Relaxed structures: Nb2Pt3S8Se2

In Nb2Pt3S8Se2, one Se atom in 6 was replaced by As or Bi. All runs used one cell of 45 atoms, in which the atoms and the lattice relaxed.

Nb2Pt3S8Se2 (P-3m1), relaxed in r2SCAN+D3(BJ):
{"group": "P-3m1", "cell": {"a": 3.51, "c": 27.83}, "sites": [["Nb", "2c", 0, 0, 0.2086], ["Pt", "1a", 0, 0, 0], ["Pt", "2c", 0, 0, 0.4065], ["S", "2d", "1/3", "2/3", 0.2613], ["S", "2d", "1/3", "2/3", 0.4512], ["S", "2d", "1/3", "2/3", 0.6384], ["S", "2d", "1/3", "2/3", 0.8442], ["Se", "2d", "1/3", "2/3", 0.0511]]}

Nb2Pt3S8Se2 (P-3m1), relaxed in HSE06+D3(BJ):
{"group": "P-3m1", "cell": {"a": 3.467, "c": 26.433}, "sites": [["Nb", "2c", 0, 0, 0.2088], ["Pt", "1a", 0, 0, 0], ["Pt", "2c", 0, 0, 0.4077], ["S", "2d", "1/3", "2/3", 0.2643], ["S", "2d", "1/3", "2/3", 0.4543], ["S", "2d", "1/3", "2/3", 0.6393], ["S", "2d", "1/3", "2/3", 0.8468], ["Se", "2d", "1/3", "2/3", 0.0535]]}

As substituting for Se in Nb2Pt3S8Se2 (P-3m1), 1 in 6, relaxed in r2SCAN+D3(BJ):
{"group": "P31m", "cell": {"a": 6.063, "c": 27.883}, "sites": [["As", "1a", 0, 0, 0.0534], ["Nb", "3c", 0, 0.6604, 0.2079], ["Nb", "3c", 0, 0.6718, 0.7914], ["Pt", "3c", 0, 0.6666, 0.4058], ["Pt", "3c", 0, 0.6667, 0.5933], ["Pt", "3c", 0, 0.669, 0.0024], ["S", "1a", 0, 0, 0.2597], ["S", "1a", 0, 0, 0.4506], ["S", "1a", 0, 0, 0.6383], ["S", "1a", 0, 0, 0.8444], ["S", "2b", "1/3", "2/3", 0.2611], ["S", "2b", "1/3", "2/3", 0.4506], ["S", "2b", "1/3", "2/3", 0.6383], ["S", "2b", "1/3", "2/3", 0.8441], ["S", "3c", 0, 0.3309, 0.155], ["S", "3c", 0, 0.3333, 0.3608], ["S", "3c", 0, 0.3334, 0.5485], ["S", "3c", 0, 0.3346, 0.7386], ["Se", "2b", "1/3", "2/3", 0.0532], ["Se", "3c", 0, 0.3214, 0.9493]]}

As substituting for Se in Nb2Pt3S8Se2 (P-3m1), 1 in 6, relaxed in rVV10:
{"group": "P31m", "cell": {"a": 6.174, "c": 27.797}, "sites": [["As", "1a", 0, 0, 0.0552], ["Nb", "3c", 0, 0.6565, 0.2088], ["Nb", "3c", 0, 0.6754, 0.7906], ["Pt", "3c", 0, 0.6666, 0.4065], ["Pt", "3c", 0, 0.6667, 0.5926], ["Pt", "3c", 0, 0.6698, 0.0023], ["S", "1a", 0, 0, 0.2605], ["S", "1a", 0, 0, 0.4522], ["S", "1a", 0, 0, 0.6386], ["S", "1a", 0, 0, 0.8447], ["S", "2b", "1/3", "2/3", 0.2628], ["S", "2b", "1/3", "2/3", 0.4522], ["S", "2b", "1/3", "2/3", 0.6385], ["S", "2b", "1/3", "2/3", 0.8437], ["S", "3c", 0, 0.3302, 0.1553], ["S", "3c", 0, 0.3332, 0.3605], ["S", "3c", 0, 0.3334, 0.5469], ["S", "3c", 0, 0.3352, 0.7373], ["Se", "2b", "1/3", "2/3", 0.0545], ["Se", "3c", 0, 0.3214, 0.9477]]}

As substituting for Se in Nb2Pt3S8Se2 (P-3m1), 1 in 6, relaxed in HSE06+D3(BJ):
{"group": "P31m", "cell": {"a": 5.993, "c": 26.34}, "sites": [["As", "1a", 0, 0, 0.057], ["Nb", "3c", 0, 0.6519, 0.2071], ["Nb", "3c", 0, 0.6777, 0.7919], ["Pt", "3c", 0, 0.6665, 0.4064], ["Pt", "3c", 0, 0.6667, 0.5921], ["Pt", "3c", 0, 0.6676, 0.0031], ["S", "1a", 0, 0, 0.2604], ["S", "1a", 0, 0, 0.4533], ["S", "1a", 0, 0, 0.6395], ["S", "1a", 0, 0, 0.8487], ["S", "2b", "1/3", "2/3", 0.2641], ["S", "2b", "1/3", "2/3", 0.4533], ["S", "2b", "1/3", "2/3", 0.6394], ["S", "2b", "1/3", "2/3", 0.8473], ["S", "3c", 0, 0.3255, 0.1513], ["S", "3c", 0, 0.3331, 0.3591], ["S", "3c", 0, 0.3334, 0.5452], ["S", "3c", 0, 0.3365, 0.7361], ["Se", "2b", "1/3", "2/3", 0.0566], ["Se", "3c", 0, 0.3222, 0.9475]]}

Bi substituting for Se in Nb2Pt3S8Se2 (P-3m1), 1 in 6, relaxed in r2SCAN+D3(BJ):
{"group": "P31m", "cell": {"a": 6.067, "c": 28.126}, "sites": [["Bi", "1a", 0, 0, 0.0625], ["Nb", "3c", 0, 0.6614, 0.2117], ["Nb", "3c", 0, 0.674, 0.7892], ["Pt", "3c", 0, 0.6663, 0.9971], ["Pt", "3c", 0, 0.6666, 0.4076], ["Pt", "3c", 0, 0.6667, 0.5932], ["S", "1a", 0, 0, 0.2631], ["S", "1a", 0, 0, 0.4519], ["S", "1a", 0, 0, 0.6377], ["S", "1a", 0, 0, 0.8419], ["S", "2b", "1/3", "2/3", 0.2642], ["S", "2b", "1/3", "2/3", 0.4519], ["S", "2b", "1/3", "2/3", 0.6377], ["S", "2b", "1/3", "2/3", 0.8414], ["S", "3c", 0, 0.3321, 0.1591], ["S", "3c", 0, 0.3333, 0.363], ["S", "3c", 0, 0.3334, 0.5488], ["S", "3c", 0, 0.3351, 0.737], ["Se", "2b", "1/3", "2/3", 0.0487], ["Se", "3c", 0, 0.3161, 0.945]]}

Bi substituting for Se in Nb2Pt3S8Se2 (P-3m1), 1 in 6, relaxed in rVV10:
{"group": "P31m", "cell": {"a": 6.179, "c": 28.035}, "sites": [["Bi", "1a", 0, 0, 0.0644], ["Nb", "3c", 0, 0.6551, 0.2126], ["Nb", "3c", 0, 0.6804, 0.7886], ["Pt", "3c", 0, 0.6666, 0.4084], ["Pt", "3c", 0, 0.6667, 0.5927], ["Pt", "3c", 0, 0.6676, 0.9962], ["S", "1a", 0, 0, 0.2635], ["S", "1a", 0, 0, 0.4536], ["S", "1a", 0, 0, 0.6383], ["S", "1a", 0, 0, 0.8427], ["S", "2b", "1/3", "2/3", 0.2662], ["S", "2b", "1/3", "2/3", 0.4536], ["S", "2b", "1/3", "2/3", 0.6382], ["S", "2b", "1/3", "2/3", 0.8409], ["S", "3c", 0, 0.3309, 0.1594], ["S", "3c", 0, 0.3332, 0.3629], ["S", "3c", 0, 0.3334, 0.5475], ["S", "3c", 0, 0.3362, 0.7359], ["Se", "2b", "1/3", "2/3", 0.0493], ["Se", "3c", 0, 0.3178, 0.9428]]}

Bi substituting for Se in Nb2Pt3S8Se2 (P-3m1), 1 in 6, relaxed in HSE06+D3(BJ):
{"group": "P31m", "cell": {"a": 5.992, "c": 26.669}, "sites": [["Bi", "1a", 0, 0, 0.065], ["Nb", "3c", 0, 0.6523, 0.212], ["Nb", "3c", 0, 0.6828, 0.7894], ["Pt", "3c", 0, 0.6654, 0.9957], ["Pt", "3c", 0, 0.6665, 0.4089], ["Pt", "3c", 0, 0.6667, 0.5924], ["S", "1a", 0, 0, 0.2646], ["S", "1a", 0, 0, 0.4552], ["S", "1a", 0, 0, 0.6392], ["S", "1a", 0, 0, 0.846], ["S", "2b", "1/3", "2/3", 0.2681], ["S", "2b", "1/3", "2/3", 0.4553], ["S", "2b", "1/3", "2/3", 0.6391], ["S", "2b", "1/3", "2/3", 0.8439], ["S", "3c", 0, 0.3289, 0.1566], ["S", "3c", 0, 0.3331, 0.3621], ["S", "3c", 0, 0.3334, 0.546], ["S", "3c", 0, 0.3377, 0.7344], ["Se", "2b", "1/3", "2/3", 0.0505], ["Se", "3c", 0, 0.3175, 0.9413]]}
